Relaxed structures: ZrV2O7

In ZrV2O7, one V atom in 8 was replaced by Hf or Ta. All runs used one cell of 40 atoms, in which the atoms and the lattice relaxed.

ZrV2O7 (Pa-3), relaxed in vdW-DF3-opt2 (Quantum ESPRESSO):
{"group": "Pa-3", "cell": {"a": 8.931}, "sites": [["O", "4b", 0, 0, 0.5], ["O", "24d", 0.0633, 0.7039, 0.4063], ["V", "8c", 0.1146, 0.6146, 0.8854], ["Zr", "4a", 0, 0, 0]]}

ZrV2O7 (Pa-3), relaxed in r2SCAN+D3(BJ)-ATM (our DFT code):
{"group": "Pa-3", "cell": {"a": 8.894}, "sites": [["O", "4b", 0, 0, 0.5], ["O", "24d", 0.0634, 0.7045, 0.4065], ["V", "8c", 0.1144, 0.6144, 0.8856], ["Zr", "4a", 0, 0, 0]]}

ZrV2O7 (Pa-3), relaxed in BLYP (SIESTA):
{"group": "Pa-3", "cell": {"a": 9.034}, "sites": [["O", "4b", 0, 0, 0.5], ["O", "24d", 0.0632, 0.7048, 0.4083], ["V", "8c", 0.1141, 0.6141, 0.8859], ["Zr", "4a", 0, 0, 0]]}

Hf substituting for V in ZrV2O7 (Pa-3), 1 in 8, spin-polarized, relaxed in r2SCAN (our DFT code):
{"group": "R3", "cell": {"a": 12.725, "c": 15.465}, "sites": [["Hf", "3a", 0, 0, 0.386], ["O", "3a", 0, 0, 0.5122], ["O", "9b", 0.011, 0.871, 0.0792], ["O", "9b", 0.0168, 0.6831, 0.3903], ["O", "9b", 0.0201, 0.5819, 0.8755], ["O", "9b", 0.0286, 0.3515, 0.2681], ["O", "9b", 0.0625, 0.1622, 0.3438], ["O", "9b", 0.1161, 0.375, 0.45], ["O", "9b", 0.1403, 0.0107, 0.9252], ["O", "9b", 0.1411, 0.0977, 0.6591], ["O", "9b", 0.1672, 0.8314, 0.8386], ["V", "3a", 0, 0, 0.6235], ["V", "9b", 0.015, 0.2559, 0.8713], ["V", "9b", 0.0902, 0.6828, 0.7949], ["Zr", "3a", 0, 0, 0.0022], ["Zr", "9b", 0.1691, 0.8304, 0.3294]]}

Hf substituting for V in ZrV2O7 (Pa-3), 1 in 8, spin-polarized, relaxed in PBEsol (our DFT code):
{"group": "R3", "cell": {"a": 12.728, "c": 15.449}, "sites": [["Hf", "3a", 0, 0, 0.3863], ["O", "3a", 0, 0, 0.5124], ["O", "9b", 0.0096, 0.87, 0.0781], ["O", "9b", 0.0183, 0.684, 0.391], ["O", "9b", 0.022, 0.5828, 0.8761], ["O", "9b", 0.0284, 0.3499, 0.2679], ["O", "9b", 0.0632, 0.1623, 0.3446], ["O", "9b", 0.1162, 0.3752, 0.4498], ["O", "9b", 0.1397, 0.0095, 0.9255], ["O", "9b", 0.1419, 0.0957, 0.659], ["O", "9b", 0.1672, 0.8315, 0.838], ["V", "3a", 0, 0, 0.6237], ["V", "9b", 0.0153, 0.2562, 0.8711], ["V", "9b", 0.0905, 0.6833, 0.7947], ["Zr", "3a", 0, 0, 0.0017], ["Zr", "9b", 0.1691, 0.3382, 0.3295]]}

Hf substituting for V in ZrV2O7 (Pa-3), 1 in 8, spin-polarized, relaxed in r2SCAN+D3(BJ)-ATM (our DFT code):
{"group": "R3", "cell": {"a": 12.682, "c": 15.439}, "sites": [["Hf", "3a", 0, 0, 0.3857], ["O", "3a", 0, 0, 0.5123], ["O", "9b", 0.0004, 0.6508, 0.0561], ["O", "9b", 0.0126, 0.872, 0.0801], ["O", "9b", 0.0177, 0.5804, 0.875], ["O", "9b", 0.0295, 0.3535, 0.2682], ["O", "9b", 0.0621, 0.1622, 0.3428], ["O", "9b", 0.1163, 0.3752, 0.4497], ["O", "9b", 0.1404, 0.1004, 0.6598], ["O", "9b", 0.1407, 0.0119, 0.9254], ["O", "9b", 0.167, 0.831, 0.8393], ["V", "3a", 0, 0, 0.6238], ["V", "9b", 0.0146, 0.2556, 0.8714], ["V", "9b", 0.0897, 0.6822, 0.795], ["Zr", "3a", 0, 0, 0.0026], ["Zr", "9b", 0.1694, 0.8301, 0.3291]]}

Hf substituting for V in ZrV2O7 (Pa-3), 1 in 8, spin-polarized, relaxed in HSE06 (our DFT code):
{"group": "R3", "cell": {"a": 12.699, "c": 15.382}, "sites": [["Hf", "3a", 0, 0, 0.3876], ["O", "3a", 0, 0, 0.5139], ["O", "9b", 0.0036, 0.6498, 0.058], ["O", "9b", 0.0101, 0.8689, 0.0785], ["O", "9b", 0.0214, 0.5823, 0.8763], ["O", "9b", 0.0253, 0.3451, 0.2689], ["O", "9b", 0.0635, 0.1608, 0.3424], ["O", "9b", 0.1137, 0.3747, 0.4504], ["O", "9b", 0.1397, 0.0085, 0.9247], ["O", "9b", 0.1404, 0.0985, 0.659], ["O", "9b", 0.1639, 0.83, 0.837], ["V", "3a", 0, 0, 0.6248], ["V", "9b", 0.0172, 0.2568, 0.871], ["V", "9b", 0.0883, 0.681, 0.7946], ["Zr", "3a", 0, 0, 0.0023], ["Zr", "9b", 0.1713, 0.3434, 0.3297]]}

Ta substituting for V in ZrV2O7 (Pa-3), 1 in 8, relaxed in r2SCAN (our DFT code):
{"group": "R3", "cell": {"a": 12.671, "c": 15.459}, "sites": [["O", "3a", 0, 0, 0.5049], ["O", "9b", 0.0025, 0.6497, 0.0584], ["O", "9b", 0.012, 0.8712, 0.0795], ["O", "9b", 0.0229, 0.5831, 0.878], ["O", "9b", 0.027, 0.3481, 0.2704], ["O", "9b", 0.058, 0.155, 0.3446], ["O", "9b", 0.1148, 0.3715, 0.4508], ["O", "9b", 0.1409, 0.0121, 0.9249], ["O", "9b", 0.1415, 0.096, 0.6541], ["O", "9b", 0.1666, 0.832, 0.8376], ["Ta", "3a", 0, 0, 0.384], ["V", "3a", 0, 0, 0.6193], ["V", "9b", 0.0143, 0.2561, 0.8717], ["V", "9b", 0.0896, 0.682, 0.7956], ["Zr", "3a", 0, 0, 0.0022], ["Zr", "9b", 0.1693, 0.8305, 0.3311]]}

Ta substituting for V in ZrV2O7 (Pa-3), 1 in 8, relaxed in PBEsol (our DFT code):
{"group": "R3", "cell": {"a": 12.677, "c": 15.437}, "sites": [["O", "3a", 0, 0, 0.5052], ["O", "9b", 0.002, 0.6484, 0.059], ["O", "9b", 0.0106, 0.8703, 0.0785], ["O", "9b", 0.0248, 0.584, 0.8786], ["O", "9b", 0.0268, 0.3464, 0.2702], ["O", "9b", 0.0585, 0.1553, 0.3452], ["O", "9b", 0.1149, 0.3717, 0.4507], ["O", "9b", 0.1402, 0.0108, 0.9252], ["O", "9b", 0.1423, 0.0939, 0.6539], ["O", "9b", 0.1666, 0.8322, 0.8369], ["Ta", "3a", 0, 0, 0.3843], ["V", "3a", 0, 0, 0.6194], ["V", "9b", 0.0147, 0.2564, 0.8716], ["V", "9b", 0.0899, 0.6824, 0.7955], ["Zr", "3a", 0, 0, 0.0019], ["Zr", "9b", 0.1692, 0.3384, 0.3312]]}

Ta substituting for V in ZrV2O7 (Pa-3), 1 in 8, relaxed in vdW-DF3-opt2 (Quantum ESPRESSO):
{"group": "R3", "cell": {"a": 12.676, "c": 15.507}, "sites": [["O", "3a", 0, 0, 0.5049], ["O", "9b", 0.0039, 0.6508, 0.0573], ["O", "9b", 0.0139, 0.8729, 0.0803], ["O", "9b", 0.0204, 0.5814, 0.8778], ["O", "9b", 0.0289, 0.3512, 0.2705], ["O", "9b", 0.0564, 0.1555, 0.3433], ["O", "9b", 0.1156, 0.3718, 0.4503], ["O", "9b", 0.1411, 0.1001, 0.655], ["O", "9b", 0.1412, 0.0138, 0.9253], ["O", "9b", 0.1666, 0.8318, 0.8383], ["Ta", "3a", 0, 0, 0.3835], ["V", "3a", 0, 0, 0.6196], ["V", "9b", 0.0135, 0.2556, 0.8718], ["V", "9b", 0.0891, 0.6813, 0.7957], ["Zr", "3a", 0, 0, 0.0027], ["Zr", "9b", 0.1695, 0.8299, 0.3308]]}

Ta substituting for V in ZrV2O7 (Pa-3), 1 in 8, relaxed in r2SCAN+D3(BJ)-ATM (our DFT code):
{"group": "R3", "cell": {"a": 12.631, "c": 15.437}, "sites": [["O", "3a", 0, 0, 0.5049], ["O", "9b", 0.0034, 0.6508, 0.0576], ["O", "9b", 0.0133, 0.8722, 0.0802], ["O", "9b", 0.0212, 0.582, 0.8776], ["O", "9b", 0.0279, 0.35, 0.2705], ["O", "9b", 0.0569, 0.155, 0.3438], ["O", "9b", 0.115, 0.3714, 0.4507], ["O", "9b", 0.141, 0.0985, 0.6547], ["O", "9b", 0.1414, 0.0134, 0.9249], ["O", "9b", 0.1666, 0.8319, 0.838], ["Ta", "3a", 0, 0, 0.3837], ["V", "3a", 0, 0, 0.6195], ["V", "9b", 0.0138, 0.2558, 0.8718], ["V", "9b", 0.0893, 0.6815, 0.7957], ["Zr", "3a", 0, 0, 0.0025], ["Zr", "9b", 0.1694, 0.8302, 0.331]]}

Ta substituting for V in ZrV2O7 (Pa-3), 1 in 8, relaxed in HSE06 (our DFT code):
{"group": "R3", "cell": {"a": 12.654, "c": 15.4}, "sites": [["O", "3a", 0, 0, 0.5053], ["O", "9b", 0.001, 0.6486, 0.0595], ["O", "9b", 0.0099, 0.8693, 0.0788], ["O", "9b", 0.0253, 0.5849, 0.8781], ["O", "9b", 0.026, 0.3461, 0.2696], ["O", "9b", 0.0595, 0.1555, 0.3458], ["O", "9b", 0.1146, 0.3724, 0.451], ["O", "9b", 0.1406, 0.0101, 0.9249], ["O", "9b", 0.1416, 0.0934, 0.6533], ["O", "9b", 0.1668, 0.8322, 0.8371], ["Ta", "3a", 0, 0, 0.3844], ["V", "3a", 0, 0, 0.6194], ["V", "9b", 0.0149, 0.2564, 0.8715], ["V", "9b", 0.0902, 0.6827, 0.7955], ["Zr", "3a", 0, 0, 0.0018], ["Zr", "9b", 0.1692, 0.3385, 0.3311]]}

Ta substituting for V in ZrV2O7 (Pa-3), 1 in 8, relaxed in BLYP (SIESTA):
{"group": "R3", "cell": {"a": 12.842, "c": 15.657}, "sites": [["O", "3a", 0, 0, 0.5047], ["O", "9b", 0.0014, 0.6492, 0.0581], ["O", "9b", 0.0118, 0.8715, 0.0794], ["O", "9b", 0.0226, 0.5831, 0.8781], ["O", "9b", 0.0273, 0.3479, 0.2708], ["O", "9b", 0.0595, 0.1551, 0.3448], ["O", "9b", 0.1146, 0.3708, 0.4507], ["O", "9b", 0.1406, 0.012, 0.9249], ["O", "9b", 0.1419, 0.0961, 0.6539], ["O", "9b", 0.1672, 0.8322, 0.8377], ["Ta", "3a", 0, 0, 0.384], ["V", "3a", 0, 0, 0.6191], ["V", "9b", 0.0141, 0.2562, 0.8717], ["V", "9b", 0.09, 0.6823, 0.7956], ["Zr", "3a", 0, 0, 0.0021], ["Zr", "9b", 0.1692, 0.8304, 0.331]]}
